Relaxed structures: CsI

Films of CsI with (110) faces were cut to different thicknesses. Each has the bulk's composition, and bare surfaces. The in-plane lattice was held at the bulk's, and all atoms relaxed.

The (110) surface of CsI (Pm-3m), 9.6 Å film, relaxed in PBEsol (VASP):
6
Lattice="4.5132 0 0 0 6.3826 0 0 0 19.3725" pbc="T T F"
I 2.257 0 6.505
Cs 0 3.191 6.569
Cs 0 0 9.686
I 2.257 3.191 9.686
Cs 0 3.191 12.804
I 2.257 0 12.867

The (110) surface of CsI (Pm-3m), 12.7 Å film, relaxed in PBEsol (VASP):
8
Lattice="4.5132 0 0 0 6.3826 0 0 0 22.5588" pbc="T T F"
I 2.257 0 6.499
Cs 0 3.191 6.573
Cs 0 0 9.659
I 2.257 3.191 9.686
I 2.257 0 12.873
Cs 0 3.191 12.9
Cs 0 0 15.986
I 2.257 3.191 16.06

The (110) surface of CsI (Pm-3m), 15.9 Å film, relaxed in PBEsol (VASP):
10
Lattice="4.5132 0 0 0 6.3826 0 0 0 25.745" pbc="T T F"
I 2.257 0 6.499
Cs 0 3.191 6.57
Cs 0 0 9.663
I 2.257 3.191 9.682
I 2.257 0 12.873
Cs 0 3.191 12.873
Cs 0 0 16.082
I 2.257 3.191 16.063
I 2.257 0 19.246
Cs 0 3.191 19.175

The (110) surface of CsI (Pm-3m), 19.1 Å film, relaxed in PBEsol (VASP):
12
Lattice="4.5132 0 0 0 6.3826 0 0 0 28.9313" pbc="T T F"
I 2.257 0 6.502
Cs 0 3.191 6.573
Cs 0 0 9.663
I 2.257 3.191 9.684
I 2.257 0 12.87
Cs 0 3.191 12.877
Cs 0 0 16.054
I 2.257 3.191 16.062
I 2.257 0 19.247
Cs 0 3.191 19.269
Cs 0 0 22.358
I 2.257 3.191 22.43
